Relaxed structures: NaBi2TaO6

The Na and Bi atoms of NaBi2TaO6 were arranged in different patterns on the sites that they share. All patterns used one cell of 20 atoms with 6 of these sites, and the atoms and the lattice relaxed.

NaBi2TaO6 (R3), R3 order with 100% unlike pairs, relaxed in HSE06 (VASP):
{"group": "R3", "cell": {"a": 5.82, "c": 14.834}, "sites": [["Bi", "3a", 0, 0, 0.2846], ["Bi", "3a", 0, 0, 0.779], ["Na", "3a", 0, 0, 0.0003], ["O", "9b", 0.0098, 0.4183, 0.2163], ["O", "9b", 0.0789, 0.6781, 0.0588], ["Ta", "3a", 0, 0, 0.4911]]}

NaBi2TaO6 (R3), R3 order with 100% unlike pairs, relaxed in PBEsol (VASP):
{"group": "R3", "cell": {"a": 5.809, "c": 14.629}, "sites": [["Bi", "3a", 0, 0, 0.2239], ["Bi", "3a", 0, 0, 0.7205], ["Na", "3a", 0, 0, 0.0001], ["O", "9b", 0.0107, 0.7433, 0.6074], ["O", "9b", 0.0778, 0.3436, 0.1147], ["Ta", "3a", 0, 0, 0.5085]]}

NaBi2TaO6 (R3), R3 order with 100% unlike pairs, relaxed in r2SCAN (VASP):
{"group": "R3", "cell": {"a": 5.823, "c": 14.62}, "sites": [["Bi", "3a", 0, 0, 0.2807], ["Bi", "3a", 0, 0, 0.7758], ["Na", "3a", 0, 0, 0.9989], ["O", "9b", 0.0083, 0.4178, 0.2187], ["O", "9b", 0.0803, 0.6827, 0.059], ["Ta", "3a", 0, 0, 0.4922]]}

NaBi2TaO6 (R3), R3 order with 50% unlike pairs, relaxed in HSE06 (VASP):
{"group": "R3", "cell": {"a": 5.807, "c": 29.448}, "sites": [["Bi", "3a", 0, 0, 0.005], ["Bi", "3a", 0, 0, 0.4912], ["Bi", "3a", 0, 0, 0.64], ["Bi", "3a", 0, 0, 0.8903], ["Na", "3a", 0, 0, 0.1345], ["Na", "3a", 0, 0, 0.3831], ["O", "9b", 0.0011, 0.5738, 0.61], ["O", "9b", 0.0117, 0.2637, 0.6945], ["O", "9b", 0.0358, 0.418, 0.8685], ["O", "9b", 0.0661, 0.7089, 0.4428], ["Ta", "3a", 0, 0, 0.241], ["Ta", "3a", 0, 0, 0.7478]]}

NaBi2TaO6 (R3), R3 order with 50% unlike pairs, relaxed in PBEsol (VASP):
{"group": "R3", "cell": {"a": 5.809, "c": 29.171}, "sites": [["Bi", "3a", 0, 0, 0.0053], ["Bi", "3a", 0, 0, 0.4907], ["Bi", "3a", 0, 0, 0.6382], ["Bi", "3a", 0, 0, 0.8887], ["Na", "3a", 0, 0, 0.1344], ["Na", "3a", 0, 0, 0.3818], ["O", "9b", 0.009, 0.2626, 0.6948], ["O", "9b", 0.0386, 0.4131, 0.8683], ["O", "9b", 0.0647, 0.7094, 0.4433], ["O", "9b", 0.0875, 0.7531, 0.9442], ["Ta", "3a", 0, 0, 0.2421], ["Ta", "3a", 0, 0, 0.7475]]}

NaBi2TaO6 (R3), R3 order with 50% unlike pairs, relaxed in r2SCAN (VASP):
{"group": "R3", "cell": {"a": 5.818, "c": 29.147}, "sites": [["Bi", "3a", 0, 0, 0.0068], ["Bi", "3a", 0, 0, 0.4905], ["Bi", "3a", 0, 0, 0.638], ["Bi", "3a", 0, 0, 0.8893], ["Na", "3a", 0, 0, 0.1356], ["Na", "3a", 0, 0, 0.3823], ["O", "9b", 0.0016, 0.2587, 0.6939], ["O", "9b", 0.0027, 0.5742, 0.611], ["O", "9b", 0.0358, 0.4184, 0.8687], ["O", "9b", 0.0602, 0.7021, 0.4427], ["Ta", "3a", 0, 0, 0.2422], ["Ta", "3a", 0, 0, 0.7472]]}

NaBi2TaO6 (R3), R3 order with 46% unlike pairs, relaxed in HSE06 (VASP):
{"group": "R3", "cell": {"a": 5.908, "c": 29.333}, "sites": [["Bi", "3a", 0, 0, 0.1076], ["Bi", "3a", 0, 0, 0.3517], ["Bi", "3a", 0, 0, 0.5074], ["Bi", "3a", 0, 0, 0.8651], ["Na", "3a", 0, 0, 0.6226], ["Na", "3a", 0, 0, 0.9934], ["O", "9b", 0.0063, 0.5696, 0.3945], ["O", "9b", 0.0236, 0.6102, 0.8859], ["O", "9b", 0.0881, 0.4008, 0.9671], ["O", "9b", 0.0946, 0.3979, 0.4732], ["Ta", "3a", 0, 0, 0.2526], ["Ta", "3a", 0, 0, 0.7568]]}

NaBi2TaO6 (R3), R3 order with 46% unlike pairs, relaxed in PBEsol (VASP):
{"group": "R3", "cell": {"a": 5.885, "c": 28.801}, "sites": [["Bi", "3a", 0, 0, 0.1322], ["Bi", "3a", 0, 0, 0.4941], ["Bi", "3a", 0, 0, 0.6448], ["Bi", "3a", 0, 0, 0.8899], ["Na", "3a", 0, 0, 0.0043], ["Na", "3a", 0, 0, 0.3767], ["O", "9b", 0.014, 0.2634, 0.1941], ["O", "9b", 0.0231, 0.2698, 0.6995], ["O", "9b", 0.0771, 0.7235, 0.4482], ["O", "9b", 0.0868, 0.7451, 0.9408], ["Ta", "3a", 0, 0, 0.2447], ["Ta", "3a", 0, 0, 0.7459]]}

NaBi2TaO6 (R3), R3 order with 46% unlike pairs, relaxed in r2SCAN (VASP):
{"group": "R3", "cell": {"a": 5.909, "c": 28.882}, "sites": [["Bi", "3a", 0, 0, 0.1328], ["Bi", "3a", 0, 0, 0.4939], ["Bi", "3a", 0, 0, 0.6456], ["Bi", "3a", 0, 0, 0.8907], ["Na", "3a", 0, 0, 0.0045], ["Na", "3a", 0, 0, 0.3769], ["O", "9b", 0.0198, 0.2646, 0.1939], ["O", "9b", 0.0228, 0.2687, 0.6992], ["O", "9b", 0.0793, 0.7248, 0.448], ["O", "9b", 0.0959, 0.7559, 0.9407], ["Ta", "3a", 0, 0, 0.2447], ["Ta", "3a", 0, 0, 0.7464]]}

NaBi2TaO6 (R3), R3 order with 29% unlike pairs, relaxed in HSE06 (VASP):
{"group": "R3", "cell": {"a": 5.837, "c": 29.488}, "sites": [["Bi", "3a", 0, 0, 0.1323], ["Bi", "3a", 0, 0, 0.3894], ["Bi", "3a", 0, 0, 0.5009], ["Bi", "3a", 0, 0, 0.8917], ["Na", "3a", 0, 0, 0.0004], ["Na", "3a", 0, 0, 0.6364], ["O", "9b", 0.0154, 0.5941, 0.1135], ["O", "9b", 0.04, 0.4154, 0.3731], ["O", "9b", 0.0657, 0.7149, 0.9373], ["O", "9b", 0.0834, 0.4073, 0.8581], ["Ta", "3a", 0, 0, 0.2429], ["Ta", "3a", 0, 0, 0.7403]]}

NaBi2TaO6 (R3), R3 order with 29% unlike pairs, relaxed in PBEsol (VASP):
{"group": "R3", "cell": {"a": 5.825, "c": 29.216}, "sites": [["Bi", "3a", 0, 0, 0.1302], ["Bi", "3a", 0, 0, 0.3883], ["Bi", "3a", 0, 0, 0.5022], ["Bi", "3a", 0, 0, 0.8909], ["Na", "3a", 0, 0, 0.6362], ["Na", "3a", 0, 0, 0.999], ["O", "9b", 0.0118, 0.5942, 0.1138], ["O", "9b", 0.0373, 0.4133, 0.3727], ["O", "9b", 0.0619, 0.7119, 0.9383], ["O", "9b", 0.0836, 0.4062, 0.8583], ["Ta", "3a", 0, 0, 0.2437], ["Ta", "3a", 0, 0, 0.7408]]}

NaBi2TaO6 (R3), R3 order with 29% unlike pairs, relaxed in r2SCAN (VASP):
{"group": "R3", "cell": {"a": 5.845, "c": 29.052}, "sites": [["Bi", "3a", 0, 0, 0.1303], ["Bi", "3a", 0, 0, 0.3876], ["Bi", "3a", 0, 0, 0.5024], ["Bi", "3a", 0, 0, 0.891], ["Na", "3a", 0, 0, 0.6362], ["Na", "3a", 0, 0, 0.9989], ["O", "9b", 0.0155, 0.5939, 0.1137], ["O", "9b", 0.0372, 0.4164, 0.3725], ["O", "9b", 0.0616, 0.7099, 0.9388], ["O", "9b", 0.0859, 0.4056, 0.8581], ["Ta", "3a", 0, 0, 0.2441], ["Ta", "3a", 0, 0, 0.7404]]}
